Relaxed structures: AgNiAsCl

In AgNiAsCl, every Cl atom was replaced by Br or I. Each began in the structure of AgNiAsCl, and the atoms and the lattice relaxed within its symmetry.

AgNiAsBr (R3m), held on the lattice of AgNiAsCl, relaxed in PBE (VASP):
{"group": "R3m", "cell": {"a": 3.422, "c": 22.095}, "sites": [["Ag", "3a", 0, 0, 0.8533], ["As", "3a", 0, 0, 0.2713], ["Br", "3a", 0, 0, 0.7348], ["Ni", "3a", 0, 0, 0.9966]]}
